Relaxed structures: LiTaO3

In LiTaO3, every Li atom was replaced by K, Cu or Ag. Each began in the structure of LiTaO3, and the atoms and the lattice relaxed within its symmetry.

CuTaO3 (R-3c), relaxed in PBEsol (Quantum ESPRESSO):
{"group": "R-3c", "cell": {"a": 5.163, "c": 14.191}, "sites": [["Cu", "6a", 0, 0, 0.25], ["O", "18e", 0, 0.3817, 0.25], ["Ta", "6b", 0, 0, 0]]}
